Monoclinic Rb2KInBr4 from first principles

This crystal was modelled from Rb2TlInBr4 (P2/m) by replacing Tl by K.

The geometry is from r2SCAN (our DFT code, 500 eV cutoff) under symmetry constraints. Single-point runs followed with the hybrid HSE06 (our DFT code). Values from PBEsol (our DFT code) follow a separate relaxation.

Computing times, on virtual CPUs of a shared Intel Xeon server
Method | k-points | One run
r2SCAN (our DFT code) | 3×5×3 | 72 s on 1 CPU
PBEsol (our DFT code) | 3×5×3 | 31 s on 1 CPU
r2SCAN+rVV10+SOC (our DFT code) | 3×5×3 | 79 s on 2 CPUs
rMS-RPBEl (VASP) | 3×5×3 | not given
HSE06 (our DFT code) | 2×3×2 | 70 s on 1 CPU
RS-DDH (our DFT code) | 2×3×2 | 86 s on 1 CPU
One run is the wall time to compute the 8-atom cell from scratch, at fixed geometry with those k-points, plus any analysis of its bands, orbitals and charges, which differs between methods. One run of RS-DDH (our DFT code) leaves out the run for its permittivity.

The formation energy's elemental references include the Br2 molecule.

The crystal is monoclinic, P2/m (No. 10), with a = 8.276 Å, b = 4.794 Å, c = 8.319 Å, β = 109.4°. Its sites are Br 2m (0.738, 0, 0.245), 2n (0.260, 1/2, 0.251); Rb 1a (0, 0, 0), 1f (0, 1/2, 1/2); In 1g (1/2, 0, 1/2); K 1e (1/2, 1/2, 0).

Property | Method and value
Band gap (eV) | r2SCAN gives 3.43, HSE06 gives 3.88, PBEsol gives 2.91
Formation energy (eV/atom) | r2SCAN gives −1.758, PBEsol gives −1.560
Volume per atom (Å³) | r2SCAN gives 38.90, PBEsol gives 37.38
Mean static permittivity | PBEsol gives 10.0
Bulk modulus (GPa) | PBEsol gives 16
Harmonic-mean electron mass (m_e) | r2SCAN gives 0.594, PBEsol gives 0.544

In r2SCAN the gap is indirect; the valence edge is mainly Br p and In s; the conduction edge is mainly In p and Rb s. rMS-RPBEl in the program VASP disagrees on the volume per atom, giving 43.97 Å³. The hybrid RS-DDH in our DFT code disagrees on the band gap, giving 5.09 eV.

At 0 K, r2SCAN finds no imaginary vibration at the zone centre, though the machine-learned potential MACE-MPA-0 finds a vibration that is very soft or unstable.